Crystal record: RuCu (Cmmm)

This crystal was built from CoCu (Cmmm; itself made from Pd by substitution) by replacing Co by Ru.

VASP relaxed the cell in PBEsol, with PBE PAW potentials (Cu, Ru_pv), a 500 eV cutoff, Gaussian smearing of 0.1 eV. A copy was also relaxed with the machine-learned potential PET-OMat-S.

Computing times, on virtual CPUs of a shared server
Method | k-points | One run
PBEsol (VASP) | 16×16×9 | 59 s on 1 CPU
PET-OMat-S | n/a | under 1 s on 1 CPU
One run is the wall time to compute the 2-atom cell from scratch, at fixed geometry with those k-points, plus any analysis of its bands, orbitals and charges, which differs between methods.

A machine-learned potential finds that this structure, once disturbed, distorts and gains at least 160 meV per atom. The density of states is a broadened average over interpolated bands, and can be 20% or more from the value at the Fermi level itself. The Fermi velocity is from interpolated bands, which at times puts it 10 to 20% too low.

The crystal is orthorhombic (Cmmm). Its primitive cell in fractional coordinates:
a, b, c = 2.551, 2.551, 4.381 Å; α, β, γ = 90°, 90°, 116.27°
Ru 0 0 0
Cu 0.5 0.5 0.5

At 0 K, PET-OMat-S finds it unstable against strain. In PBEsol it is unstable against its elements.

Property | PBEsol | PET-OMat-S
Formation energy (eV/atom) | 0.422 | 0.393
Volume per atom (Å³) | 12.78 | 13.28
Density of states at E_F (states/eV per atom) | 1.28 | n/a
Mean Fermi velocity (10⁵ m/s) | 3.5 | n/a

It has no band gap in PBEsol, and the states at the Fermi level are mainly Ru d.